Hf5Cu (P4/mmm)

Hf5Cu was built from Ti5Pd (P4/mmm) by replacing Ti by Hf, then replacing Pd by Cu.

How was it computed?
We optimised the atoms and lattice with plane-wave r2SCAN in our DFT code, keeping the symmetry. We then ran all-electron PBEsol+SOC (FLEUR) on the result. For comparison we relaxed it with the hybrid HSE06 (our DFT code) and PBEsol (our DFT code).

Computing times, on virtual CPUs of a shared AMD EPYC server
Method | k-points | One run
r2SCAN (our DFT code) | 13×13×3 | 52 s on 1 CPU
PBEsol (our DFT code) | 13×13×3 | 38 s on 1 CPU
PBEsol+SOC (FLEUR) | 13×13×3 | not given
r2SCAN (our DFT code, second run) | 13×13×3 | 33 s on 1 CPU
HSE06 (our DFT code) | 11×11×3 | 38 s on 8 CPUs
One run is the wall time to compute the 6-atom cell from scratch, at fixed geometry with those k-points, plus any analysis of its bands, orbitals and charges, which differs between methods.

HSE06 tends to make a metal's bands too wide and its moments too large, so a GGA is often nearer to measurement. The density of states is a broadened average over interpolated bands, and can be 20% or more from the value at the Fermi level itself.

Where are the atoms?
{"space_group": "P4/mmm (No. 123)", "abc_angstrom": [3.154, 3.154, 12.343], "angles": [90, 90, 90], "sites": [["Hf", "1a", 0, 0, 0], ["Hf", "2g", 0, 0, 0.36], ["Hf", "2h", 0.5, 0.5, 0.1845], ["Cu", "1d", 0.5, 0.5, 0.5]]}

What does the calculation predict?
Property | Method and value
Formation energy (eV/atom) | r2SCAN gives −0.025, HSE06 gives 0.003, PBEsol gives −0.037
Volume per atom (Å³) | r2SCAN gives 20.47, HSE06 gives 20.98, PBEsol gives 19.80
Bulk modulus (GPa) | PBEsol gives 117
Density of states at E_F (states/eV per atom) | r2SCAN gives 1.01, HSE06 gives 0.74, PBEsol gives 1.09, PBEsol+SOC gives 1.14
Shear modulus (GPa) | PBEsol gives 52
Debye temperature from elasticity (K) | PBEsol gives 242
Highest phonon at Γ (cm⁻¹) | r2SCAN gives 145, HSE06 gives 140, PBEsol gives 152

It has no band gap in r2SCAN, and the states at the Fermi level are mainly Hf d. It has none in HSE06 either.

What is known of its stability?
At 0 K, r2SCAN finds no imaginary vibration at the zone centre.